Relaxed structures: In2S3

Biaxial strain was applied to In2S3 in the (11-20) plane. Positive strain is tensile. The atoms and the rest of the lattice relaxed, so that the only stress is the imposed one.

In2S3 (R-3c), relaxed in PBEsol+D3 (SIESTA):
{"group": "R-3c", "cell": {"a": 6.603, "c": 17.531}, "sites": [["In", "12c", 0, 0, 0.1425], ["S", "18e", 0, 0.2954, 0.25]]}

In2S3 (R-3c), -1% biaxial strain in the (11-20) plane, relaxed in HSE06 (our DFT code):
{"group": "C2/c", "cell": {"a": 11.294, "b": 6.653, "c": 6.94, "beta": 122.85}, "sites": [["In", "8f", 0.1046, 0.2487, 0.0672], ["S", "4e", 0, 0.4519, 0.25], ["S", "8f", 0.1494, 0.1007, 0.7504]]}

In2S3 (R-3c), -1% biaxial strain in the (11-20) plane, relaxed in PBEsol (our DFT code):
{"group": "C2/c", "cell": {"a": 11.271, "b": 6.64, "c": 6.919, "beta": 122.89}, "sites": [["In", "8f", 0.1048, 0.2489, 0.0677], ["S", "4e", 0, 0.4537, 0.25], ["S", "8f", 0.1488, 0.101, 0.7504]]}

In2S3 (R-3c), -1% biaxial strain in the (11-20) plane, relaxed in r2SCAN (our DFT code):
{"group": "C2/c", "cell": {"a": 11.32, "b": 6.666, "c": 6.962, "beta": 122.82}, "sites": [["In", "8f", 0.1038, 0.2488, 0.0646], ["S", "4e", 0, 0.451, 0.25], ["S", "8f", 0.15, 0.1, 0.7503]]}

In2S3 (R-3c), -2% biaxial strain in the (11-20) plane, relaxed in HSE06 (our DFT code):
{"group": "C2/c", "cell": {"a": 11.18, "b": 6.721, "c": 6.87, "beta": 122.85}, "sites": [["In", "8f", 0.1041, 0.2474, 0.0688], ["S", "4e", 0, 0.4523, 0.25], ["S", "8f", 0.1497, 0.1004, 0.7508]]}

In2S3 (R-3c), -2% biaxial strain in the (11-20) plane, relaxed in PBEsol (our DFT code):
{"group": "C2/c", "cell": {"a": 11.157, "b": 6.708, "c": 6.849, "beta": 122.89}, "sites": [["In", "8f", 0.1043, 0.2476, 0.0694], ["S", "4e", 0, 0.4545, 0.25], ["S", "8f", 0.1491, 0.1005, 0.7509]]}

In2S3 (R-3c), -2% biaxial strain in the (11-20) plane, relaxed in r2SCAN (our DFT code):
{"group": "C2/c", "cell": {"a": 11.205, "b": 6.733, "c": 6.892, "beta": 122.82}, "sites": [["In", "8f", 0.1034, 0.2476, 0.0663], ["S", "4e", 0, 0.4516, 0.25], ["S", "8f", 0.1502, 0.0998, 0.7506]]}

In2S3 (R-3c), -3% biaxial strain in the (11-20) plane, relaxed in HSE06 (our DFT code):
{"group": "C2/c", "cell": {"a": 11.066, "b": 6.791, "c": 6.8, "beta": 122.85}, "sites": [["In", "8f", 0.1036, 0.246, 0.0704], ["S", "4e", 0, 0.4525, 0.25], ["S", "8f", 0.15, 0.1001, 0.7513]]}

In2S3 (R-3c), -3% biaxial strain in the (11-20) plane, relaxed in PBEsol (our DFT code):
{"group": "C2/c", "cell": {"a": 11.043, "b": 6.778, "c": 6.779, "beta": 122.89}, "sites": [["In", "8f", 0.1038, 0.2464, 0.0712], ["S", "4e", 0, 0.4552, 0.25], ["S", "8f", 0.1495, 0.0999, 0.7514]]}

In2S3 (R-3c), -3% biaxial strain in the (11-20) plane, relaxed in r2SCAN (our DFT code):
{"group": "C2/c", "cell": {"a": 11.091, "b": 6.802, "c": 6.821, "beta": 122.82}, "sites": [["In", "8f", 0.103, 0.2463, 0.068], ["S", "4e", 0, 0.452, 0.25], ["S", "8f", 0.1506, 0.0995, 0.7509]]}

In2S3 (R-3c), -3% biaxial strain in the (11-20) plane, relaxed in PBEsol+D3 (SIESTA):
{"group": "C2/c", "cell": {"a": 11.094, "b": 6.812, "c": 6.768, "beta": 123.12}, "sites": [["In", "8f", 0.1061, 0.2461, 0.0783], ["S", "4e", 0, 0.4575, 0.25], ["S", "8f", 0.1486, 0.1007, 0.7515]]}

In2S3 (R-3c), -3% biaxial strain in the (11-20) plane, other dimensions held, relaxed in HSE06 (our DFT code):
{"group": "C2/c", "cell": {"a": 11.066, "b": 6.587, "c": 6.8, "beta": 122.85}, "sites": [["In", "8f", 0.1049, 0.2479, 0.0697], ["S", "4e", 0, 0.4534, 0.25], ["S", "8f", 0.1496, 0.1002, 0.7506]]}

In2S3 (R-3c), -3% biaxial strain in the (11-20) plane, other dimensions held, relaxed in PBEsol (our DFT code):
{"group": "C2/c", "cell": {"a": 11.043, "b": 6.573, "c": 6.779, "beta": 122.89}, "sites": [["In", "8f", 0.1053, 0.248, 0.0711], ["S", "4e", 0, 0.4555, 0.25], ["S", "8f", 0.1489, 0.1006, 0.7508]]}

In2S3 (R-3c), -3% biaxial strain in the (11-20) plane, other dimensions held, relaxed in r2SCAN (our DFT code):
{"group": "C2/c", "cell": {"a": 11.091, "b": 6.601, "c": 6.821, "beta": 122.82}, "sites": [["In", "8f", 0.104, 0.2481, 0.0669], ["S", "4e", 0, 0.4523, 0.25], ["S", "8f", 0.1502, 0.0995, 0.7505]]}
